Relaxed structures: BaPdSiGe2

Biaxial strain was applied to BaPdSiGe2 in the (001) plane. Positive strain is tensile. Indices refer to the conventional cell of the ordered crystal (I4mm). The atoms and the rest of the lattice relaxed, so that the only stress is the imposed one.

BaPdSiGe2 (I4mm), relaxed in PBEsol (VASP):
{"group": "I4mm", "cell": {"a": 4.501, "c": 10.088}, "sites": [["Ba", "2a", 0, 0, 0.9993], ["Ge", "4b", 0, 0.5, 0.2541], ["Pd", "2a", 0, 0, 0.6381], ["Si", "2a", 0, 0, 0.394]]}

BaPdSiGe2 (I4mm), +0.75% biaxial strain in the (001) plane, relaxed in r2SCAN (VASP):
{"group": "I4mm", "cell": {"a": 4.579, "c": 10.138}, "sites": [["Ba", "2a", 0, 0, 0.0006], ["Ge", "4b", 0, 0.5, 0.2539], ["Pd", "2a", 0, 0, 0.6396], ["Si", "2a", 0, 0, 0.3918]]}

BaPdSiGe2 (I4mm), +0.75% biaxial strain in the (001) plane, relaxed in PBEsol (VASP):
{"group": "I4mm", "cell": {"a": 4.535, "c": 10.025}, "sites": [["Ba", "2a", 0, 0, 0.9996], ["Ge", "4b", 0, 0.5, 0.2538], ["Pd", "2a", 0, 0, 0.6389], ["Si", "2a", 0, 0, 0.3937]]}

BaPdSiGe2 (I4mm), +1.5% biaxial strain in the (001) plane, relaxed in r2SCAN (VASP):
{"group": "I4mm", "cell": {"a": 4.613, "c": 10.079}, "sites": [["Ba", "2a", 0, 0, 0.0008], ["Ge", "4b", 0, 0.5, 0.2535], ["Pd", "2a", 0, 0, 0.6403], ["Si", "2a", 0, 0, 0.3916]]}

BaPdSiGe2 (I4mm), +1.5% biaxial strain in the (001) plane, relaxed in PBEsol (VASP):
{"group": "I4mm", "cell": {"a": 4.569, "c": 9.964}, "sites": [["Ba", "2a", 0, 0, 0], ["Ge", "4b", 0, 0.5, 0.2534], ["Pd", "2a", 0, 0, 0.6397], ["Si", "2a", 0, 0, 0.3933]]}

BaPdSiGe2 (I4mm), +2.25% biaxial strain in the (001) plane, relaxed in r2SCAN (VASP):
{"group": "I4mm", "cell": {"a": 4.647, "c": 10.02}, "sites": [["Ba", "2a", 0, 0, 0.0011], ["Ge", "4b", 0, 0.5, 0.2531], ["Pd", "2a", 0, 0, 0.641], ["Si", "2a", 0, 0, 0.3913]]}

BaPdSiGe2 (I4mm), +2.25% biaxial strain in the (001) plane, relaxed in PBEsol (VASP):
{"group": "I4mm", "cell": {"a": 4.603, "c": 9.903}, "sites": [["Ba", "2a", 0, 0, 0.0003], ["Ge", "4b", 0, 0.5, 0.253], ["Pd", "2a", 0, 0, 0.6405], ["Si", "2a", 0, 0, 0.3928]]}

BaPdSiGe2 (I4mm), +2.25% biaxial strain in the (001) plane, other dimensions held, relaxed in r2SCAN (VASP):
{"group": "I4mm", "cell": {"a": 4.647, "c": 10.2}, "sites": [["Ba", "2a", 0, 0, 0.0006], ["Ge", "4b", 0, 0.5, 0.2532], ["Pd", "2a", 0, 0, 0.641], ["Si", "2a", 0, 0, 0.3917]]}

BaPdSiGe2 (I4mm), +2.25% biaxial strain in the (001) plane, other dimensions held, relaxed in PBEsol (VASP):
{"group": "I4mm", "cell": {"a": 4.603, "c": 10.088}, "sites": [["Ba", "2a", 0, 0, 0.9996], ["Ge", "4b", 0, 0.5, 0.2531], ["Pd", "2a", 0, 0, 0.6401], ["Si", "2a", 0, 0, 0.3937]]}
